Computed properties of Sn6Cd2TeSe7 (I4/mmm)

Sn6Cd2TeSe7 was derived from Sn3GeTe4 (P4/mmm) by replacing 87.5% of the Te by Se in an ordered pattern, then replacing Ge by Cd.

We optimised the atoms and lattice with plane-wave r2SCAN in VASP, keeping the symmetry. We then ran TASK (VASP) on the result. For comparison we relaxed it with PBEsol (VASP) and the machine-learned potential PET-OMAD-S.

Computing times, on virtual CPUs of a shared Intel Xeon server
Method | k-points | One run
r2SCAN (VASP) | 5×5×5 | not given
r2SCAN (GPAW) | 5×5×5 | 51 min on 8 CPUs
PBEsol (VASP) | 5×5×5 | not given
TASK (VASP) | 5×5×5 | not given
HSE06 (VASP) | 3×3×3 | not given
PET-OMAD-S | n/a | under 1 s on 1 CPU
One run is the wall time to compute the 16-atom cell from scratch, at fixed geometry with those k-points, plus any analysis of its bands, orbitals and charges, which differs between methods.

TASK is a meta-GGA for band gaps, whose exchange depends strongly on the kinetic energy density, with LDA correlation. The density of states is a broadened average over interpolated bands, and can be 20% or more from the value at the Fermi level itself.

{"space_group": "I4/mmm (No. 139)", "abc_angstrom": [5.981, 5.981, 24.019], "angles": [90, 90, 90], "sites": [["Cd", "4c", 0, 0.5, 0], ["Sn", "4d", 0, 0.5, 0.25], ["Sn", "4e", 0, 0, 0.3791], ["Sn", "4e", 0, 0, 0.1283], ["Se", "4e", 0, 0, 0.2516], ["Se", "2b", 0, 0, 0.5], ["Te", "2a", 0, 0, 0], ["Se", "8g", 0, 0.5, 0.1226]]}

Property | r2SCAN | PBEsol | PET-OMAD-S | TASK
Formation energy (eV/atom) | −0.429 | −0.417 | −0.422 | n/a
Volume per atom (Å³) | 26.85 | 25.93 | 25.85 | n/a
Bulk modulus (GPa) | n/a | n/a | 55 | n/a
Density of states within 0.4 eV of E_F (states/eV per atom) | 0.14 | 0.18 | n/a | 0.10

It has no band gap in r2SCAN, and the states at the Fermi level are mainly Se p and Sn s.

At 0 K, PET-OMAD-S finds no imaginary vibration in a supercell of 64 atoms.